Relaxed structures: Cu2ZnGeTe4

In Cu2ZnGeTe4, every Cu atom was replaced by Li or Au. Each began in the structure of Cu2ZnGeTe4, and the atoms and the lattice relaxed within its symmetry.

Cu2ZnGeTe4 (I-4), relaxed in BLYP (VASP):
{"group": "I-4", "cell": {"a": 6.242, "c": 12.453}, "sites": [["Cu", "2a", 0, 0, 0], ["Cu", "2d", 0, 0.5, 0.75], ["Ge", "2c", 0, 0.5, 0.25], ["Te", "8g", 0.2383, 0.2497, 0.8765], ["Zn", "2b", 0, 0, 0.5]]}

Cu2ZnGeTe4 (I-4), relaxed in r2SCAN+SOC (our DFT code):
{"group": "I-4", "cell": {"a": 6.025, "c": 12.0}, "sites": [["Cu", "2a", 0, 0, 0], ["Cu", "2d", 0, 0.5, 0.75], ["Ge", "2c", 0, 0.5, 0.25], ["Te", "8g", 0.2387, 0.2494, 0.8764], ["Zn", "2b", 0, 0, 0.5]]}

Cu2ZnGeTe4 (I-4), relaxed in SCAN+rVV10 (VASP):
{"group": "I-4", "cell": {"a": 5.973, "c": 11.873}, "sites": [["Cu", "2a", 0, 0, 0], ["Cu", "2d", 0, 0.5, 0.75], ["Ge", "2c", 0, 0.5, 0.25], ["Te", "8g", 0.2366, 0.25, 0.8768], ["Zn", "2b", 0, 0, 0.5]]}

Li2ZnGeTe4 (I-4), relaxed in PBEsol (our DFT code):
{"group": "I-4", "cell": {"a": 6.331, "c": 11.631}, "sites": [["Ge", "2c", 0, 0.5, 0.25], ["Li", "2a", 0, 0, 0], ["Li", "2d", 0, 0.5, 0.75], ["Te", "8g", 0.2334, 0.2568, 0.3777], ["Zn", "2b", 0, 0, 0.5]]}

Li2ZnGeTe4 (I-4), relaxed in BLYP (VASP):
{"group": "I-4", "cell": {"a": 6.529, "c": 12.276}, "sites": [["Ge", "2c", 0, 0.5, 0.25], ["Li", "2a", 0, 0, 0], ["Li", "2d", 0, 0.5, 0.75], ["Te", "8g", 0.2338, 0.2573, 0.3765], ["Zn", "2b", 0, 0, 0.5]]}

Li2ZnGeTe4 (I-4), relaxed in r2SCAN+SOC (our DFT code):
{"group": "I-4", "cell": {"a": 6.389, "c": 11.771}, "sites": [["Ge", "2c", 0, 0.5, 0.25], ["Li", "2a", 0, 0, 0], ["Li", "2d", 0, 0.5, 0.75], ["Te", "8g", 0.2307, 0.2577, 0.3768], ["Zn", "2b", 0, 0, 0.5]]}

Li2ZnGeTe4 (I-4), relaxed in SCAN+rVV10 (VASP):
{"group": "I-4", "cell": {"a": 6.337, "c": 11.666}, "sites": [["Ge", "2c", 0, 0.5, 0.25], ["Li", "2a", 0, 0, 0], ["Li", "2d", 0, 0.5, 0.75], ["Te", "8g", 0.2322, 0.257, 0.3774], ["Zn", "2b", 0, 0, 0.5]]}

Li2ZnGeTe4 (I-4), relaxed in HISS (our DFT code):
{"group": "I-4", "cell": {"a": 6.357, "c": 11.716}, "sites": [["Ge", "2c", 0, 0.5, 0.25], ["Li", "2a", 0, 0, 0], ["Li", "2d", 0, 0.5, 0.75], ["Te", "8g", 0.2296, 0.2599, 0.3758], ["Zn", "2b", 0, 0, 0.5]]}

Li2ZnGeTe4 (I-4), relaxed in HSE06 (our DFT code):
{"group": "I-4", "cell": {"a": 6.371, "c": 11.801}, "sites": [["Ge", "2c", 0, 0.5, 0.25], ["Li", "2a", 0, 0, 0], ["Li", "2d", 0, 0.5, 0.75], ["Te", "8g", 0.2316, 0.2596, 0.3759], ["Zn", "2b", 0, 0, 0.5]]}

Au2ZnGeTe4 (I-4), relaxed in BLYP (VASP):
{"group": "I-4", "cell": {"a": 6.478, "c": 12.771}, "sites": [["Au", "2a", 0, 0, 0], ["Au", "2d", 0, 0.5, 0.75], ["Ge", "2c", 0, 0.5, 0.25], ["Te", "8g", 0.2414, 0.2509, 0.3759], ["Zn", "2b", 0, 0, 0.5]]}

Au2ZnGeTe4 (I-4), relaxed in r2SCAN+SOC (our DFT code):
{"group": "I-4", "cell": {"a": 6.231, "c": 12.284}, "sites": [["Au", "2a", 0, 0, 0], ["Au", "2d", 0, 0.5, 0.75], ["Ge", "2c", 0, 0.5, 0.25], ["Te", "8g", 0.2418, 0.2506, 0.3759], ["Zn", "2b", 0, 0, 0.5]]}

Au2ZnGeTe4 (I-4), relaxed in SCAN+rVV10 (VASP):
{"group": "I-4", "cell": {"a": 6.128, "c": 12.202}, "sites": [["Au", "2a", 0, 0, 0], ["Au", "2d", 0, 0.5, 0.75], ["Ge", "2c", 0, 0.5, 0.25], ["Te", "8g", 0.2471, 0.2493, 0.3764], ["Zn", "2b", 0, 0, 0.5]]}

Au2ZnGeTe4 (I-4), relaxed in HISS (our DFT code):
{"group": "I-4", "cell": {"a": 6.21, "c": 12.199}, "sites": [["Au", "2a", 0, 0, 0], ["Au", "2d", 0, 0.5, 0.75], ["Ge", "2c", 0, 0.5, 0.25], ["Te", "8g", 0.2358, 0.2545, 0.3745], ["Zn", "2b", 0, 0, 0.5]]}

Au2ZnGeTe4 (I-4), relaxed in HSE06 (our DFT code):
{"group": "I-4", "cell": {"a": 6.241, "c": 12.284}, "sites": [["Au", "2a", 0, 0, 0], ["Au", "2d", 0, 0.5, 0.75], ["Ge", "2c", 0, 0.5, 0.25], ["Te", "8g", 0.2376, 0.2541, 0.3747], ["Zn", "2b", 0, 0, 0.5]]}
